Relaxed structures: Sr2TiTaO6

In Sr2TiTaO6, one Sr atom in 8 was replaced by Sc, Rb or La. All runs used one cell of 40 atoms, in which the atoms and the lattice relaxed.

Sc substituting for Sr in Sr2TiTaO6 (Fm-3m), 1 in 8, relaxed in r2SCAN (doubtful: the cell's symmetry or starting geometry may have kept it from a lower structure):
{"group": "P-43m", "cell": {"a": 7.929}, "sites": [["O", "12i", 0.0011, 0.2458, 0.7542], ["O", "12i", 0.2484, 0.2484, 0.5002], ["Sc", "1a", 0, 0, 0], ["Sr", "1b", 0.5, 0.5, 0.5], ["Sr", "3c", 0, 0.5, 0.5], ["Sr", "3d", 0, 0, 0.5], ["Ta", "4e", 0.2487, 0.2487, 0.2487], ["Ti", "4e", 0.2487, 0.2487, 0.7513]]}

Sc substituting for Sr in Sr2TiTaO6 (Fm-3m), 1 in 8, relaxed in PBEsol (doubtful: the cell's symmetry or starting geometry may have kept it from a lower structure):
{"group": "P-43m", "cell": {"a": 7.897}, "sites": [["O", "12i", 0.0017, 0.2458, 0.7542], ["O", "12i", 0.2484, 0.2484, 0.5008], ["Sc", "1a", 0, 0, 0], ["Sr", "1b", 0.5, 0.5, 0.5], ["Sr", "3c", 0, 0.5, 0.5], ["Sr", "3d", 0, 0, 0.5], ["Ta", "4e", 0.2487, 0.2487, 0.2487], ["Ti", "4e", 0.2489, 0.2489, 0.7511]]}

Sc substituting for Sr in Sr2TiTaO6 (Fm-3m), 1 in 8, relaxed in r2SCAN+SOC (doubtful: the cell's symmetry or starting geometry may have kept it from a lower structure):
{"group": "P-43m", "cell": {"a": 7.928}, "sites": [["O", "12i", 0.001, 0.2458, 0.7542], ["O", "12i", 0.2484, 0.2484, 0.5002], ["Sc", "1a", 0, 0, 0], ["Sr", "1b", 0.5, 0.5, 0.5], ["Sr", "3c", 0, 0.5, 0.5], ["Sr", "3d", 0, 0, 0.5], ["Ta", "4e", 0.2487, 0.2487, 0.2487], ["Ti", "4e", 0.2487, 0.2487, 0.7513]]}

Rb substituting for Sr in Sr2TiTaO6 (Fm-3m), 1 in 8, relaxed in r2SCAN:
{"group": "P-43m", "cell": {"a": 7.951}, "sites": [["O", "12i", 0.0002, 0.2563, 0.7437], ["O", "12i", 0.2517, 0.2517, 0.5005], ["Rb", "1a", 0, 0, 0], ["Sr", "1b", 0.5, 0.5, 0.5], ["Sr", "3c", 0, 0.5, 0.5], ["Sr", "3d", 0, 0, 0.5], ["Ta", "4e", 0.2496, 0.2496, 0.2496], ["Ti", "4e", 0.2508, 0.2508, 0.7492]]}

Rb substituting for Sr in Sr2TiTaO6 (Fm-3m), 1 in 8, relaxed in PBEsol:
{"group": "P-43m", "cell": {"a": 7.92}, "sites": [["O", "12i", 0.0008, 0.2563, 0.7437], ["O", "12i", 0.2517, 0.2517, 0.5011], ["Rb", "1a", 0, 0, 0], ["Sr", "1b", 0.5, 0.5, 0.5], ["Sr", "3c", 0, 0.5, 0.5], ["Sr", "3d", 0, 0, 0.5], ["Ta", "4e", 0.2497, 0.2497, 0.2497], ["Ti", "4e", 0.2508, 0.2508, 0.7492]]}

Rb substituting for Sr in Sr2TiTaO6 (Fm-3m), 1 in 8, relaxed in r2SCAN+SOC:
{"group": "P-43m", "cell": {"a": 7.95}, "sites": [["O", "12i", 0.0001, 0.2564, 0.7436], ["O", "12i", 0.2517, 0.2517, 0.5005], ["Rb", "1a", 0, 0, 0], ["Sr", "1b", 0.5, 0.5, 0.5], ["Sr", "3c", 0, 0.5, 0.5], ["Sr", "3d", 0, 0, 0.5], ["Ta", "4e", 0.2496, 0.2496, 0.2496], ["Ti", "4e", 0.2508, 0.2508, 0.7492]]}

La substituting for Sr in Sr2TiTaO6 (Fm-3m), 1 in 8, relaxed in r2SCAN:
{"group": "P-43m", "cell": {"a": 7.957}, "sites": [["La", "1a", 0, 0, 0], ["O", "12i", 0.0005, 0.2467, 0.7533], ["O", "12i", 0.2491, 0.2491, 0.5004], ["Sr", "1b", 0.5, 0.5, 0.5], ["Sr", "3c", 0, 0.5, 0.5], ["Sr", "3d", 0, 0, 0.5], ["Ta", "4e", 0.2506, 0.2506, 0.2506], ["Ti", "4e", 0.2498, 0.2498, 0.7502]]}

La substituting for Sr in Sr2TiTaO6 (Fm-3m), 1 in 8, relaxed in PBEsol:
{"group": "P-43m", "cell": {"a": 7.922}, "sites": [["La", "1a", 0, 0, 0], ["O", "12i", 0.0011, 0.2465, 0.7535], ["O", "12i", 0.249, 0.249, 0.5011], ["Sr", "1b", 0.5, 0.5, 0.5], ["Sr", "3c", 0, 0.5, 0.5], ["Sr", "3d", 0, 0, 0.5], ["Ta", "4e", 0.2505, 0.2505, 0.2505], ["Ti", "4e", 0.2497, 0.2497, 0.7503]]}

La substituting for Sr in Sr2TiTaO6 (Fm-3m), 1 in 8, relaxed in r2SCAN+SOC:
{"group": "P-43m", "cell": {"a": 7.956}, "sites": [["La", "1a", 0, 0, 0], ["O", "12i", 0.0004, 0.2467, 0.7533], ["O", "12i", 0.2491, 0.2491, 0.5004], ["Sr", "1b", 0.5, 0.5, 0.5], ["Sr", "3c", 0, 0.5, 0.5], ["Sr", "3d", 0, 0, 0.5], ["Ta", "4e", 0.2506, 0.2506, 0.2506], ["Ti", "4e", 0.2498, 0.2498, 0.7502]]}
